Relaxed structures: In2GaPAs2

In In2GaPAs2, every P atom was replaced by N or Sb. Each began in the structure of In2GaPAs2, and the atoms and the lattice relaxed within its symmetry.

In2GaNAs2 (P3m1), relaxed in PBEsol (VASP):
{"group": "P3m1", "cell": {"a": 3.925, "c": 9.819}, "sites": [["As", "1b", "1/3", "2/3", 0.6634], ["As", "1c", "2/3", "1/3", 0.3286], ["Ga", "1b", "1/3", "2/3", 0.4152], ["In", "1a", 0, 0, 0.7829], ["In", "1c", "2/3", "1/3", 0.0577], ["N", "1a", 0, 0, 0.0022]]}
